Crystal record: Sc6GeTe5 (C2/m)

The starting structure is a calculated one from the Alexandria database (agm006137002).

Method
r2SCAN: meta-GGA DFT (our DFT code), gave the structure
HSE06: hybrid DFT (our DFT code), at the r2SCAN geometry
PBEsol: plane-wave DFT (our DFT code), relaxed for itself
MACE-MPA-0: machine-learned potential, relaxed for itself

Computing times, on virtual CPUs of a shared AMD EPYC server
Method | k-points | One run
r2SCAN (our DFT code) | 6×6×5 | 96 s on 2 CPUs
r2SCAN (VASP) | 6×6×5 | not given
PBEsol (our DFT code) | 6×6×5 | 1.7 min on 1 CPU
HSE06 (our DFT code) | 6×6×5 | 2.3 min on 12 CPUs
MACE-MPA-0 | n/a | under 1 s on 1 CPU
One run is the wall time to compute the 12-atom cell from scratch, at fixed geometry with those k-points, plus any analysis of its bands, orbitals and charges, which differs between methods.

HSE06 tends to make a metal's bands too wide and its moments too large, so a GGA is often nearer to measurement. The density of states is a broadened average over interpolated bands, and can be 20% or more from the value at the Fermi level itself.

Properties
Property | r2SCAN | HSE06 | PBEsol | MACE-MPA-0
Formation energy (eV/atom) | −1.310 | n/a | −1.179 | −1.146
Volume per atom (Å³) | 24.93 | n/a | 23.85 | 25.15
Bulk modulus (GPa) | n/a | n/a | 69 | 58
Density of states within 0.4 eV of E_F (states/eV per atom) | 0.55 | 0.44 | 0.56 | n/a
Shear modulus (GPa) | n/a | n/a | 37 | 33
Debye temperature from elasticity (K) | n/a | n/a | 295 | 280
Highest phonon at Γ (cm⁻¹) | n/a | n/a | 259 | 226

It has no band gap in r2SCAN, and the states at the Fermi level are mainly Sc d. It has none in HSE06 either.

Stability
At 0 K, PBEsol finds no imaginary vibration at the zone centre.

Structure
The crystal is monoclinic (C2/m). Its primitive cell in POSCAR format:
Sc6GeTe5
1.0
3.5775 -6.1983 -0.0014
3.5775 6.1983 -0.0014
-2.3819 0 6.7457
Sc Ge Te
6 1 5
Direct
0.2219 0.2219 0.7656
0.7781 0.7781 0.2344
0.0754 0.3775 0.229
0.9246 0.6225 0.771
0.6225 0.9246 0.771
0.3775 0.0754 0.229
0 0 0
0.5 0.5 0.5
0.6651 0.3349 0
0.3349 0.6651 0
0.8255 0.1745 0.5
0.1745 0.8255 0.5